Relaxed structures: SnGeSi4

In SnGeSi4, a fraction x of the Sn atoms was replaced by Pb. Every composition used one cell of 12 atoms with 2 of these sites, and the atoms and the lattice relaxed.

SnGeSi4 (Cm), relaxed in HSE06 (our DFT code):
{"group": "Cm", "cell": {"a": 13.236, "b": 3.996, "c": 5.67, "beta": 115.24}, "sites": [["Ge", "2a", 0.3446, 0, 0.8284], ["Si", "2a", 0.1665, 0.5, 0.1996], ["Si", "2a", 0.3355, 0.5, 0.5788], ["Si", "2a", 0.4893, 0.5, 0.473], ["Si", "2a", 0.4997, 0, 0.2531], ["Sn", "2a", 0.1644, 0, 0.9171]]}

SnPbGe2Si8 (P1), relaxed in LDA (CP2K):
12
Lattice="-4.1677 -1.9808 -5.0621 -6.5665 1.981 0.0142 2.399 3.9629 -5.077" pbc="T T T"
Si -2.821 1.984 -7.629
Sn -5.342 1.982 -7.149
Si -6.038 0.026 -5.727
Si -6.039 3.938 -5.725
Si -8.352 -0.001 -5.514
Si -1.792 1.982 -5.532
Ge -2.478 -0.002 -4.385
Ge -2.454 3.965 -4.355
Si -4.773 0 -3.775
Si -4.764 3.962 -3.772
Si -5.183 1.98 -2.555
Pb -1.174 0 -2.092

PbGeSi4 (Cm), relaxed in HSE06 (our DFT code):
{"group": "Cm", "cell": {"a": 13.331, "b": 4.023, "c": 5.726, "beta": 115.3}, "sites": [["Ge", "2a", 0.3479, 0, 0.8274], ["Pb", "2a", 0.1643, 0, 0.9162], ["Si", "2a", 0.1665, 0.5, 0.2084], ["Si", "2a", 0.3359, 0.5, 0.5794], ["Si", "2a", 0.4861, 0.5, 0.4657], ["Si", "2a", 0.4992, 0, 0.253]]}
